Computed properties of CdSn2IBr5 (Cm)

CdSn2IBr5 was derived from CdSn2I6 (C2/m) by replacing 83.3% of the I by Br in an ordered pattern.

Structure relaxed by rVV10 in our DFT code. Also run on that structure: the hybrid HSE06 (our DFT code) and the hybrid DSH (VASP).

Computing times, on virtual CPUs of a shared AMD EPYC server
Method | k-points | One run
rVV10 (our DFT code) | 6×6×3 | 78 s on 1 CPU
DSH (VASP) | 3×3×1 | not given
HSE06 (our DFT code) | 4×4×2 | 96 s on 2 CPUs
One run is the wall time to compute the 9-atom cell from scratch, at fixed geometry with those k-points, plus any analysis of its bands, orbitals and charges, which differs between methods. One run of DSH (VASP) leaves out the run for its permittivity. Semilocal runs correct the energies, forces and stresses of HSE06 (our DFT code) for a coarse k-mesh, and a single run's time leaves them out.

The DSH k-mesh misses a band edge, which was reached by a step of 0.22 eV along the rVV10 bands. Spin-orbit coupling is left out of the properties listed below, though the crystal holds I. The formation energy's elemental references include the Br2 molecule and the I2 molecule. DSH is the doubly screened hybrid on PBE, with full exact exchange at short range, a share 1/ε∞ at long range, and a range that follows from the valence electrons' density. By the cell's electronic permittivity in r2SCAN, 1/ε∞ is 20.4%. The HSE06 k-mesh is coarse, which can put its gap about 0.05 eV off. The geometry comes from the rVV10 functional, which tends to make lattice constants too large, by up to about 3%.

data_CdSn2IBr5
_symmetry_space_group_name_H-M 'Cm'
_symmetry_Int_Tables_number 8
_cell_length_a 14.685
_cell_length_b 4.281
_cell_length_c 9.86
_cell_angle_alpha 90
_cell_angle_beta 99.25
_cell_angle_gamma 90
loop_
_atom_site_label
_atom_site_fract_x
_atom_site_fract_y
_atom_site_fract_z
Cd1 0.999 0 0.0023
Sn1 0.6591 0 0.3348
Sn2 0.347 0 0.659
Br1 0.9969 0 0.7126
Br2 0.0104 0 0.296
Br3 0.7015 0 0.6524
Br4 0.3031 0 0.3392
Br5 0.6312 0 0.0255
I1 0.3518 0 0.9783

Property | Method and value
Band gap (eV) | rVV10 gives 1.90, HSE06 gives 2.93, DSH gives 3.74
Formation energy (eV/atom) | rVV10 gives −1.039
Volume per atom (Å³) | rVV10 gives 33.99
Harmonic-mean electron mass (m_e) | rVV10 gives 0.462

In rVV10 the gap is indirect; the valence edge is mainly Br p and Sn s. r2SCAN+rVV10 in our DFT code has no result, as its relaxation didn't settle in 14 steps.

At 0 K, rVV10 finds almost no stiffness against one strain.